Relaxed structures: PbHgS2

In PbHgS2, every Hg atom was replaced by Be, Mg, Zn or Sn. Each began in the structure of PbHgS2, and the atoms and the lattice relaxed within its symmetry.

PbSnS2 (R3m), unstable to distortion according to a learned potential, relaxed in LDA (VASP):
{"group": "R3m", "cell": {"a": 3.763, "c": 29.621}, "sites": [["Pb", "3a", 0, 0, 0.5044], ["S", "3a", 0, 0, 0.1197], ["S", "3a", 0, 0, 0.6218], ["Sn", "3a", 0, 0, 0.0041]]}

PbSnS2 (R3m), held on the lattice of PbHgS2, relaxed in LDA (VASP):
{"group": "R3m", "cell": {"a": 4.159, "c": 23.086}, "sites": [["Pb", "3a", 0, 0, 0.4946], ["S", "3a", 0, 0, 0.3761], ["S", "3a", 0, 0, 0.8831], ["Sn", "3a", 0, 0, 0.9962]]}
